Computed properties of NiAg2Al5 (Pmm2)

The starting structure is that of Al (Fm-3m), with 1/8 of the Al replaced by Ni and 1/4 of the Al replaced by Ag in one ordered arrangement.

Method
Structure relaxed by PBEsol in the program VASP. Relaxed separately: the machine-learned potential MACE-MPA-0.

Computing times, on virtual CPUs of a shared server
Method | k-points | One run
PBEsol (VASP) | 13×10×4 | 4.8 min on 1 CPU
MACE-MPA-0 | n/a | under 1 s on 1 CPU
One run is the wall time to compute the 8-atom cell from scratch, at fixed geometry with those k-points, plus any analysis of its bands, orbitals and charges, which differs between methods.

The density of states is a broadened average over interpolated bands, and can be 20% or more from the value at the Fermi level itself. The properties listed below are for a state with no moment on Ni.

Structure
The crystal is orthorhombic, Pmm2 (No. 25), with a = 2.989 Å, b = 3.788 Å, c = 10.752 Å. Its sites are Al 1a (0, 0, 0.0036), 1d (1/2, 1/2, 0.1265), 1a (0, 0, 0.2664), 1d (1/2, 1/2, 0.6055), 1a (0, 0, 0.7400); Ni 1a (0, 0, 0.5160); Ag 1d (1/2, 1/2, 0.3741), 1d (1/2, 1/2, 0.8679).

Properties
Formation energy (eV/atom): PBEsol gives −0.110, MACE-MPA-0 gives −0.095
Volume per atom (Å³): PBEsol gives 15.22, MACE-MPA-0 gives 15.57
Bulk modulus (GPa): PBEsol gives 106, MACE-MPA-0 gives 93
Density of states at E_F (states/eV per atom): PBEsol gives 0.36
Shear modulus (GPa): PBEsol gives 23, MACE-MPA-0 gives 28
Highest phonon at Γ (cm⁻¹): PBEsol gives 340, MACE-MPA-0 gives 304

It has no band gap in PBEsol.

Stability
At 0 K, PBEsol finds no imaginary vibration at the zone centre.